ZrSnSe4 (Cmc21)

The starting structure is a calculated one from the Alexandria database (agm002239640).

How was it computed?
Structure relaxed by r2SCAN+D3(BJ) in our DFT code. Also run on that structure: G0W0@r2SCAN (VASP). Relaxed separately: rVV10 (our DFT code) and the machine-learned potential PET-MAD-S 1.6+D3(BJ).

Computing times, on virtual CPUs of a shared Intel Xeon server
Method | k-points | One run
r2SCAN+D3(BJ) (our DFT code) | 7×7×3 | 2.6 min on 2 CPUs
r2SCAN+D3(BJ) (VASP) | 7×7×3 | not given
rVV10 (our DFT code) | 7×7×3 | 2.2 min on 1 CPU
MS-PBEl (VASP) | 7×7×3 | not given
GLLB-SC (GPAW) | 7×7×3 | not given
HSE12s (VASP) | 4×4×2 | not given
HSE06+D3(BJ) (VASP) | 4×4×2 | not given
G0W0@r2SCAN (VASP) | 5×5×2 | not given
PET-MAD-S 1.6+D3(BJ) | n/a | under 1 s on 1 CPU
One run is the wall time to compute the 12-atom cell from scratch, at fixed geometry with those k-points, plus any analysis of its bands, orbitals and charges, which differs between methods. Semilocal runs correct the energies, forces and stresses of HSE06+D3(BJ) (VASP) for a coarse k-mesh, and a single run's time leaves them out.

The G0W0@r2SCAN gap is rough, as its basis and k-mesh aren't fully converged.

Where are the atoms?
The crystal is orthorhombic, Cmc21 (No. 36), with a = 3.810 Å, b = 15.359 Å, c = 10.870 Å. Its sites are Se 4a (0, 0.1062, 0.2565), 4a (0, 0.2304, 0.5664), 4a (0, 0.4053, 0.3300), 4a (0, 0.5180, 0.0173); Zr 4a (0, 0.1476, 0.0000); Sn 4a (0, 0.7186, 0.2994).

What does the calculation predict?
Property | r2SCAN+D3(BJ) | G0W0@r2SCAN | rVV10 | PET-MAD-S 1.6+D3(BJ)
Band gap (eV) | 0.71 | 1.11 | 0.39 | n/a
Formation energy (eV/atom) | −0.961 | n/a | −0.787 | −0.955
Volume per atom (Å³) | 26.51 | n/a | 27.43 | 26.88
Bulk modulus (GPa) | n/a | n/a | 27 | 24
Harmonic-mean hole mass (m_e) | 0.47 | n/a | 0.46 | n/a
Shear modulus (GPa) | n/a | n/a | 15 | 17
Highest TO phonon at Γ (cm⁻¹) | n/a | n/a | 274 | 306

In r2SCAN+D3(BJ) the gap is nearly direct; the conduction edge is mainly Zr d.

What is known of its stability?
At 0 K, rVV10 finds no imaginary vibration at the zone centre.